Ba4Sr4Cu3AgSb4 (P-43m)

Ba4Sr4Cu3AgSb4 was modelled from BaSrAgSb (F-43m) by replacing 75% of the Ag by Cu in an ordered pattern.

How was it computed?
The geometry is from r2SCAN (VASP, 520 eV cutoff) under symmetry constraints. Single-point runs followed with the hybrid HSE06 (VASP) and the hybrid revPBE0 (VASP). Values from PBEsol (GPAW) follow a separate relaxation.

Computing times, on virtual CPUs of a shared Intel Xeon server
Method | k-points | One run
r2SCAN (VASP) | 3×3×3 | not given
PBEsol (GPAW) | 3×3×3 | 5.5 min on 2 CPUs
r2SCAN+rVV10 (VASP) | 3×3×3 | not given
revPBE0 (VASP) | 2×2×2 | not given
HSE06 (VASP) | 2×2×2 | not given
One run is the wall time to compute the 16-atom cell from scratch, at fixed geometry with those k-points, plus any analysis of its bands, orbitals and charges, which differs between methods.

The revPBE0 k-mesh misses a band edge, which was reached by a step of 0.27 eV along the r2SCAN bands. Spin-orbit coupling is left out of the properties listed below, though the crystal holds Sb. Optical values are for the mean permittivity over polarisations, from direct transitions, broadened by 0.1 eV or more, and lack excitons, local fields and phonons. They have a k-mesh of their own (4×4×4), which can leave them a few per cent off. For HSE06 and revPBE0 they come from the transitions of r2SCAN, all moved by the difference between the direct gaps, which can jump by a few tenths of an eV where that gap changes its k-point or its bands. The onset of absorption is not the band gap. In tests on known crystals, it was typically 23% too low in PBEsol and 8% too low in r2SCAN, but 9% too high with the hybrid HSE06. revPBE0 is a global hybrid on revPBE. revPBE0 typically makes a semiconductor's gap 0.6 eV too wide.

Where are the atoms?
data_Ba4Sr4Cu3AgSb4
_symmetry_space_group_name_H-M 'P-43m'
_symmetry_Int_Tables_number 215
_cell_length_a 8.081
_cell_length_b 8.081
_cell_length_c 8.081
_cell_angle_alpha 90
_cell_angle_beta 90
_cell_angle_gamma 90
loop_
_atom_site_label
_atom_site_fract_x
_atom_site_fract_y
_atom_site_fract_z
Sr1 0.2497 0.2497 0.2497
Cu1 0 0 0.5
Ag1 0.5 0.5 0.5
Sb1 0 0.5 0.5
Sb2 0 0 0
Ba1 0.2486 0.2486 0.7514

What does the calculation predict?
Property | r2SCAN | HSE06 | PBEsol | revPBE0
Band gap (eV) | 0.31 | 0.42 | 0.07 | 1.07
Formation energy (eV/atom) | −0.691 | n/a | −0.563 | n/a
Volume per atom (Å³) | 32.99 | n/a | 31.49 | n/a
Onset of strong absorption (10 per μm), in eV | 0.77 | 0.96 | 0.53 | 1.53
Reflectance at 589 nm (%) | 37.9 | 35.0 | 47.4 | 77.1
Refractive index at 589 nm | 3.13 | 2.93 | 3.54 | 1.49

In r2SCAN the gap is indirect; the valence edge is mainly Sb p and Ag s; the conduction edge is mainly Sr d, Ba d and Cu p.